Relaxed structures: MgLa2GeO6

In MgLa2GeO6, one La atom in 8 was replaced by Na, Nb or Er. All runs used one cell of 40 atoms, in which the atoms and the lattice relaxed.

Na substituting for La in MgLa2GeO6 (R-3), 1 in 8, spin-polarized, relaxed in PBEsol (VASP):
{"group": "R3", "cell": {"a": 11.018, "c": 13.22}, "sites": [["Ge", "3a", 0, 0, 0.7482], ["Ge", "9b", 0.0027, 0.5019, 0.7476], ["La", "3a", 0, 0, 0.4978], ["La", "9b", 0.0002, 0.4985, 0.9974], ["La", "9b", 0.0004, 0.5004, 0.4987], ["Mg", "3a", 0, 0, 0.2435], ["Mg", "9b", 0.1692, 0.8304, 0.5821], ["Na", "3a", 0, 0, 0.9941], ["O", "9b", 0.0068, 0.7206, 0.0002], ["O", "9b", 0.0083, 0.2295, 0.0008], ["O", "9b", 0.0503, 0.1594, 0.6637], ["O", "9b", 0.0567, 0.3838, 0.1629], ["O", "9b", 0.0584, 0.8775, 0.169], ["O", "9b", 0.117, 0.672, 0.1616], ["O", "9b", 0.1645, 0.113, 0.8217], ["O", "9b", 0.1722, 0.0572, 0.3344]]}

Nb substituting for La in MgLa2GeO6 (R-3), 1 in 8, spin-polarized, relaxed in PBEsol (VASP):
{"group": "R3", "cell": {"a": 10.999, "c": 13.296}, "sites": [["Ge", "3a", 0, 0, 0.7405], ["Ge", "9b", 0.0057, 0.5046, 0.7485], ["La", "3a", 0, 0, 0.4969], ["La", "9b", 0.0059, 0.5058, 0.9989], ["La", "9b", 0.1714, 0.8274, 0.83], ["Mg", "3a", 0, 0, 0.2437], ["Mg", "9b", 0.1674, 0.3364, 0.582], ["Nb", "3a", 0, 0, 0.9503], ["O", "9b", 0.0119, 0.2004, 0.9978], ["O", "9b", 0.0428, 0.1601, 0.6654], ["O", "9b", 0.0486, 0.3815, 0.1552], ["O", "9b", 0.0506, 0.669, 0.6747], ["O", "9b", 0.0665, 0.881, 0.1764], ["O", "9b", 0.1197, 0.6731, 0.1639], ["O", "9b", 0.1525, 0.1139, 0.8328], ["O", "9b", 0.1796, 0.0636, 0.332]]}
